Relaxed structures: Li3AsSSe3

The Li and As atoms of Li3AsSSe3 were arranged in different patterns on the sites that they share. All patterns used one cell of 16 atoms with 8 of these sites, and the atoms and the lattice relaxed.

Li3AsSSe3 (Cm), Cm order with 50% unlike pairs, relaxed in r2SCAN (VASP):
{"group": "Cm", "cell": {"a": 8.295, "b": 8.298, "c": 6.694, "beta": 127.36}, "sites": [["As", "2a", 0.4781, 0, 0.993], ["Li", "2a", 0.4964, 0.5, 0.0015], ["Li", "4b", 0.4842, 0.2381, 0.4805], ["S", "2a", 0.3764, 0, 0.2269], ["Se", "2a", 0.3321, 0.5, 0.2527], ["Se", "4b", 0.3608, 0.229, 0.7402]]}

Li3AsSSe3 (Cm), Cm order with 50% unlike pairs, relaxed in PBEsol (VASP):
{"group": "Cm", "cell": {"a": 8.307, "b": 8.344, "c": 6.592, "beta": 128.22}, "sites": [["As", "2a", 0.4762, 0, 0.9912], ["Li", "2a", 0.4934, 0.5, 0.0078], ["Li", "4b", 0.4854, 0.2343, 0.4763], ["S", "2a", 0.3711, 0, 0.225], ["Se", "2a", 0.3365, 0.5, 0.27], ["Se", "4b", 0.3624, 0.2306, 0.7345]]}

Li3AsSSe3 (Cc), unstable to distortion according to a learned potential, relaxed in PBEsol (VASP):
{"group": "Cc", "cell": {"a": 8.896, "b": 6.221, "c": 10.58, "beta": 90.13}, "sites": [["As", "4a", 0.0057, 0.0039, 0.2592], ["Li", "4a", 0.1891, 0.2562, 0.5019], ["Li", "4a", 0.1892, 0.2564, 0.0192], ["Li", "4a", 0.4217, 0.0008, 0.2611], ["S", "4a", 0.1781, 0.2615, 0.2605], ["Se", "4a", 0.1842, 0.2782, 0.7608], ["Se", "4a", 0.4349, 0.0001, 0.511], ["Se", "4a", 0.4394, 0.4999, 0.011]]}

Li3AsSSe3 (Amm2), Cm order with 42% unlike pairs, unstable to distortion according to a learned potential, relaxed in PBEsol (VASP):
{"group": "Amm2", "cell": {"a": 8.162, "b": 7.917, "c": 11.276}, "sites": [["As", "4d", 0, 0.2488, 0.7359], ["Li", "4c", 0.2191, 0, 0.9898], ["Li", "4c", 0.2503, 0, 0.5004], ["Li", "4e", 0.5, 0.235, 0.2807], ["S", "2a", 0, 0, 0.8482], ["S", "2b", 0.5, 0, 0.4163], ["Se", "2a", 0, 0, 0.3658], ["Se", "2b", 0.5, 0, 0.9302], ["Se", "8f", 0.2428, 0.2433, 0.1276]]}
